Relaxed structures: TcO2

The crystal structure of TcO2 was changed from P21/c to fluorite, rutile or anatase. The composition was held, and the atoms and the lattice relaxed within each structure's symmetry.

TcO2 (P21/c), relaxed in optB86b-vdW (VASP):
{"group": "P2_1/c", "cell": {"a": 5.463, "b": 4.793, "c": 5.527, "beta": 118.34}, "sites": [["O", "4e", 0.1105, 0.2094, 0.3739], ["O", "4e", 0.3917, 0.6896, 0.5887], ["Tc", "4e", 0.2348, 0.5051, 0.2189]]}

TcO2 (P21/c), relaxed in PBE (CP2K):
{"group": "P2_1/c", "cell": {"a": 5.519, "b": 4.813, "c": 5.578, "beta": 118.16}, "sites": [["O", "4e", 0.1083, 0.212, 0.3762], ["O", "4e", 0.3936, 0.6911, 0.5872], ["Tc", "4e", 0.2347, 0.5049, 0.2198]]}

TcO2 (Fm-3m), relaxed in PBEsol (ABINIT):
{"group": "Fm-3m", "cell": {"a": 4.802}, "sites": [["O", "8c", 0.25, 0.25, 0.25], ["Tc", "4a", 0, 0, 0]]}

TcO2 (Fm-3m), relaxed in optB86b-vdW (VASP):
{"group": "Fm-3m", "cell": {"a": 4.837}, "sites": [["O", "8c", 0.25, 0.25, 0.25], ["Tc", "4a", 0, 0, 0]]}

TcO2 (Fm-3m), relaxed in PBE (CP2K):
{"group": "Fm-3m", "cell": {"a": 4.879}, "sites": [["O", "8c", 0.25, 0.25, 0.25], ["Tc", "4a", 0, 0, 0]]}

TcO2 (P42/mnm), unstable to distortion according to a learned potential, relaxed in PBEsol (ABINIT):
{"group": "P4_2/mnm", "cell": {"a": 4.786, "c": 2.722}, "sites": [["O", "4f", 0.2158, 0.2158, 0], ["Tc", "2b", 0, 0, 0.5]]}

TcO2 (P42/mnm), unstable to distortion according to a learned potential, relaxed in optB86b-vdW (VASP):
{"group": "P4_2/mnm", "cell": {"a": 4.813, "c": 2.747}, "sites": [["O", "4f", 0.2158, 0.2158, 0], ["Tc", "2b", 0, 0, 0.5]]}

TcO2 (P42/mnm), unstable to distortion according to a learned potential, relaxed in PBE (CP2K):
{"group": "P4_2/mnm", "cell": {"a": 4.842, "c": 2.782}, "sites": [["O", "4f", 0.2149, 0.2149, 0], ["Tc", "2b", 0, 0, 0.5]]}

TcO2 (I41/amd), relaxed in PBEsol (ABINIT):
{"group": "I4_1/amd", "origin": 2, "cell": {"a": 3.786, "c": 10.147}, "sites": [["O", "8e", 0, 0.25, 0.0717], ["Tc", "4a", 0, 0.25, 0.875]]}

TcO2 (I41/amd), relaxed in optB86b-vdW (VASP):
{"group": "I4_1/amd", "origin": 2, "cell": {"a": 3.818, "c": 10.19}, "sites": [["O", "8e", 0, 0.25, 0.0723], ["Tc", "4a", 0, 0.25, 0.875]]}

TcO2 (I41/amd), relaxed in PBE (CP2K):
{"group": "I4_1/amd", "origin": 2, "cell": {"a": 3.842, "c": 10.298}, "sites": [["O", "8e", 0, 0.25, 0.0715], ["Tc", "4a", 0, 0.25, 0.875]]}
